Relaxed structures: Hf2Si

In Hf2Si, one Hf atom in 16 was replaced by Cu, Ru or Pt. All runs used one cell of 24 atoms, in which the atoms and the lattice relaxed.

Cu substituting for Hf in Hf2Si (I4/mcm), 1 in 16, relaxed in r2SCAN:
{"group": "Imm2", "cell": {"a": 9.225, "b": 10.345, "c": 9.199}, "sites": [["Cu", "2a", 0, 0, 0.6673], ["Hf", "2a", 0, 0, 0.3498], ["Hf", "2b", 0, 0.5, 0.3395], ["Hf", "2b", 0, 0.5, 0.6564], ["Hf", "4c", 0.1573, 0.5, 0.9995], ["Hf", "4c", 0.158, 0, 0.0015], ["Hf", "4d", 0, 0.2485, 0.8393], ["Hf", "4d", 0, 0.2489, 0.1555], ["Hf", "8e", 0.1578, 0.2527, 0.4991], ["Si", "8e", 0.2483, 0.1244, 0.251], ["Si", "8e", 0.2488, 0.1251, 0.7487]]}

Cu substituting for Hf in Hf2Si (I4/mcm), 1 in 16, relaxed in PBEsol:
{"group": "Imm2", "cell": {"a": 9.131, "b": 10.296, "c": 9.146}, "sites": [["Cu", "2a", 0, 0, 0.6691], ["Hf", "2a", 0, 0, 0.3511], ["Hf", "2b", 0, 0.5, 0.3392], ["Hf", "2b", 0, 0.5, 0.6563], ["Hf", "4c", 0.158, 0.5, 0.9991], ["Hf", "4c", 0.1583, 0, 0.0012], ["Hf", "4d", 0, 0.2492, 0.1548], ["Hf", "4d", 0, 0.2494, 0.8399], ["Hf", "8e", 0.158, 0.2524, 0.4991], ["Si", "8e", 0.248, 0.1245, 0.2506], ["Si", "8e", 0.2483, 0.125, 0.7489]]}

Cu substituting for Hf in Hf2Si (I4/mcm), 1 in 16, relaxed in HSEsol:
{"group": "Imm2", "cell": {"a": 9.196, "b": 10.291, "c": 9.157}, "sites": [["Cu", "2a", 0, 0, 0.6677], ["Hf", "2a", 0, 0, 0.3492], ["Hf", "2b", 0, 0.5, 0.3396], ["Hf", "2b", 0, 0.5, 0.6558], ["Hf", "4c", 0.1569, 0.5, 0.9998], ["Hf", "4c", 0.1574, 0, 0.0018], ["Hf", "4d", 0, 0.2484, 0.8393], ["Hf", "4d", 0, 0.2489, 0.1552], ["Hf", "8e", 0.1573, 0.2533, 0.499], ["Si", "8e", 0.2481, 0.1245, 0.2512], ["Si", "8e", 0.2493, 0.1255, 0.7486]]}

Cu substituting for Hf in Hf2Si (I4/mcm), 1 in 16, relaxed in HSE06:
{"group": "Imm2", "cell": {"a": 9.286, "b": 10.36, "c": 9.222}, "sites": [["Cu", "2a", 0, 0, 0.6664], ["Hf", "2a", 0, 0, 0.3488], ["Hf", "2b", 0, 0.5, 0.3397], ["Hf", "2b", 0, 0.5, 0.656], ["Hf", "4c", 0.1566, 0.5, 0], ["Hf", "4c", 0.1573, 0, 0.0018], ["Hf", "4d", 0, 0.2478, 0.8388], ["Hf", "4d", 0, 0.2487, 0.1557], ["Hf", "8e", 0.1573, 0.2534, 0.4991], ["Si", "8e", 0.2483, 0.1245, 0.2514], ["Si", "8e", 0.2497, 0.1255, 0.7486]]}

Ru substituting for Hf in Hf2Si (I4/mcm), 1 in 16, relaxed in r2SCAN:
{"group": "Imm2", "cell": {"a": 9.082, "b": 10.386, "c": 9.211}, "sites": [["Hf", "2a", 0, 0, 0.3594], ["Hf", "2b", 0, 0.5, 0.3384], ["Hf", "2b", 0, 0.5, 0.6559], ["Hf", "4c", 0.1581, 0, 0.0008], ["Hf", "4c", 0.1605, 0.5, 0], ["Hf", "4d", 0, 0.2508, 0.841], ["Hf", "4d", 0, 0.2531, 0.1549], ["Hf", "8e", 0.1603, 0.2546, 0.499], ["Ru", "2a", 0, 0, 0.6653], ["Si", "8e", 0.2415, 0.121, 0.7474], ["Si", "8e", 0.2479, 0.1236, 0.2506]]}

Ru substituting for Hf in Hf2Si (I4/mcm), 1 in 16, relaxed in PBEsol:
{"group": "Imm2", "cell": {"a": 9.012, "b": 10.338, "c": 9.15}, "sites": [["Hf", "2a", 0, 0, 0.361], ["Hf", "2b", 0, 0.5, 0.3379], ["Hf", "2b", 0, 0.5, 0.6561], ["Hf", "4c", 0.158, 0, 0.0005], ["Hf", "4c", 0.1609, 0.5, 0.9999], ["Hf", "4d", 0, 0.2514, 0.8412], ["Hf", "4d", 0, 0.2534, 0.1548], ["Hf", "8e", 0.1601, 0.2544, 0.4988], ["Ru", "2a", 0, 0, 0.6663], ["Si", "8e", 0.2414, 0.1213, 0.7473], ["Si", "8e", 0.2476, 0.1237, 0.2504]]}

Ru substituting for Hf in Hf2Si (I4/mcm), 1 in 16, relaxed in HSEsol:
{"group": "Imm2", "cell": {"a": 9.027, "b": 10.341, "c": 9.164}, "sites": [["Hf", "2a", 0, 0, 0.3611], ["Hf", "2b", 0, 0.5, 0.3384], ["Hf", "2b", 0, 0.5, 0.6555], ["Hf", "4c", 0.1582, 0, 0.0006], ["Hf", "4c", 0.1605, 0.5, 0.0001], ["Hf", "4d", 0, 0.2512, 0.8412], ["Hf", "4d", 0, 0.2536, 0.1542], ["Hf", "8e", 0.1604, 0.2552, 0.4992], ["Ru", "2a", 0, 0, 0.665], ["Si", "8e", 0.2405, 0.1208, 0.7471], ["Si", "8e", 0.2476, 0.1235, 0.2506]]}

Ru substituting for Hf in Hf2Si (I4/mcm), 1 in 16, relaxed in HSE06:
{"group": "Imm2", "cell": {"a": 9.104, "b": 10.414, "c": 9.229}, "sites": [["Hf", "2a", 0, 0, 0.3609], ["Hf", "2b", 0, 0.5, 0.3384], ["Hf", "2b", 0, 0.5, 0.6556], ["Hf", "4c", 0.1585, 0, 0.0007], ["Hf", "4c", 0.1604, 0.5, 0.0002], ["Hf", "4d", 0, 0.2508, 0.8407], ["Hf", "4d", 0, 0.2532, 0.1545], ["Hf", "8e", 0.1608, 0.2553, 0.4993], ["Ru", "2a", 0, 0, 0.6646], ["Si", "8e", 0.2406, 0.1206, 0.7471], ["Si", "8e", 0.2477, 0.1233, 0.2507]]}

Pt substituting for Hf in Hf2Si (I4/mcm), 1 in 16, relaxed in r2SCAN:
{"group": "Imm2", "cell": {"a": 9.145, "b": 10.384, "c": 9.202}, "sites": [["Hf", "2a", 0, 0, 0.352], ["Hf", "2b", 0, 0.5, 0.3392], ["Hf", "2b", 0, 0.5, 0.6564], ["Hf", "4c", 0.1586, 0, 0.002], ["Hf", "4c", 0.1605, 0.5, 0.0004], ["Hf", "4d", 0, 0.2501, 0.8398], ["Hf", "4d", 0, 0.251, 0.1542], ["Hf", "8e", 0.1592, 0.2544, 0.4989], ["Pt", "2a", 0, 0, 0.6626], ["Si", "8e", 0.2469, 0.1236, 0.7492], ["Si", "8e", 0.2478, 0.1238, 0.2512]]}

Pt substituting for Hf in Hf2Si (I4/mcm), 1 in 16, relaxed in PBEsol:
{"group": "Imm2", "cell": {"a": 9.064, "b": 10.33, "c": 9.15}, "sites": [["Hf", "2a", 0, 0, 0.3531], ["Hf", "2b", 0, 0.5, 0.339], ["Hf", "2b", 0, 0.5, 0.6564], ["Hf", "4c", 0.1586, 0, 0.0017], ["Hf", "4c", 0.1612, 0.5, 0.0001], ["Hf", "4d", 0, 0.2509, 0.8402], ["Hf", "4d", 0, 0.2514, 0.1535], ["Hf", "8e", 0.1592, 0.2539, 0.4989], ["Pt", "2a", 0, 0, 0.6644], ["Si", "8e", 0.2467, 0.1239, 0.7495], ["Si", "8e", 0.2475, 0.124, 0.2507]]}

Pt substituting for Hf in Hf2Si (I4/mcm), 1 in 16, relaxed in HSEsol:
{"group": "Imm2", "cell": {"a": 9.101, "b": 10.332, "c": 9.159}, "sites": [["Hf", "2a", 0, 0, 0.3526], ["Hf", "2b", 0, 0.5, 0.3393], ["Hf", "2b", 0, 0.5, 0.6558], ["Hf", "4c", 0.1584, 0, 0.002], ["Hf", "4c", 0.1606, 0.5, 0.0006], ["Hf", "4d", 0, 0.25, 0.8398], ["Hf", "4d", 0, 0.2513, 0.1537], ["Hf", "8e", 0.1589, 0.255, 0.4988], ["Pt", "2a", 0, 0, 0.663], ["Si", "8e", 0.2467, 0.1237, 0.7491], ["Si", "8e", 0.2476, 0.1237, 0.2514]]}

Pt substituting for Hf in Hf2Si (I4/mcm), 1 in 16, relaxed in HSE06:
{"group": "Imm2", "cell": {"a": 9.187, "b": 10.403, "c": 9.22}, "sites": [["Hf", "2a", 0, 0, 0.3524], ["Hf", "2b", 0, 0.5, 0.3393], ["Hf", "2b", 0, 0.5, 0.656], ["Hf", "4c", 0.1584, 0, 0.0021], ["Hf", "4c", 0.1602, 0.5, 0.0007], ["Hf", "4d", 0, 0.2494, 0.8392], ["Hf", "4d", 0, 0.2509, 0.1543], ["Hf", "8e", 0.1591, 0.2552, 0.4988], ["Pt", "2a", 0, 0, 0.6623], ["Si", "8e", 0.2469, 0.1236, 0.7489], ["Si", "8e", 0.2477, 0.1236, 0.2516]]}
